Crystal record: NbW4AlN6 (P3m1)

The starting structure is that of WN (P6_3mc), with 1/6 of the W replaced by Al and 1/6 of the W replaced by Nb in one ordered arrangement.

How was it computed?
r2SCAN: meta-GGA DFT (our DFT code), gave the structure
PBEsol: plane-wave DFT (our DFT code), relaxed for itself
PET-OMat-S: machine-learned potential, relaxed for itself
MS2: meta-GGA DFT (VASP), relaxed for itself

Computing times, on virtual CPUs of a shared AMD EPYC server
Method | k-points | One run
r2SCAN (our DFT code) | 12×12×2 | 72 s on 1 CPU
r2SCAN (VASP) | 12×12×2 | not given
PBEsol (our DFT code) | 12×12×2 | 48 s on 1 CPU
MS2 (VASP) | 12×12×2 | not given
HSE06 (our DFT code) | 11×11×2 | 2 min on 6 CPUs
PET-OMat-S | n/a | under 1 s on 1 CPU
PBEsol+DMFT (w2dynamics) | 16×16×2 | not given
One run is the wall time to compute the 12-atom cell from scratch, at fixed geometry with those k-points, plus any analysis of its bands, orbitals and charges, which differs between methods. DMFT's k-points and times are for primitive cells, which can have fewer atoms, and one run covers its bands and all the iterations of its loop.

The density of states is a broadened average over interpolated bands, and can be 20% or more from the value at the Fermi level itself.

What does the calculation predict?
Property | r2SCAN | PBEsol | PET-OMat-S | MS2
Formation energy (eV/atom) | −0.426 | −0.456 | −0.408 | −0.302
Bulk modulus (GPa) | n/a | 273 | 261 | n/a
Density of states within 0.4 eV of E_F (states/eV per atom) | 0.58 | 0.60 | n/a | 0.59
Shear modulus (GPa) | n/a | 72 | 69 | n/a

GAM in the program VASP disagrees on the formation energy, giving 0.387 eV/atom.

What is known of its stability?
At 0 K, PBEsol finds no imaginary vibration at the zone centre.

Where are the atoms?
data_NbW4AlN6
_symmetry_space_group_name_H-M 'P3m1'
_symmetry_Int_Tables_number 156
_cell_length_a 2.977
_cell_length_b 2.977
_cell_length_c 18.327
_cell_angle_alpha 90
_cell_angle_beta 90
_cell_angle_gamma 120
loop_
_atom_site_label
_atom_site_fract_x
_atom_site_fract_y
_atom_site_fract_z
N1 0 0 0.9945
N2 0.3333 0.6667 0.8212
N3 0 0 0.6506
N4 0.3333 0.6667 0.4786
N5 0 0 0.3407
N6 0.3333 0.6667 0.161
Al1 0.3333 0.6667 0.3761
Nb1 0 0 0.2269
W1 0 0 0.886
W2 0.3333 0.6667 0.7134
W3 0 0 0.5437
W4 0.3333 0.6667 0.0572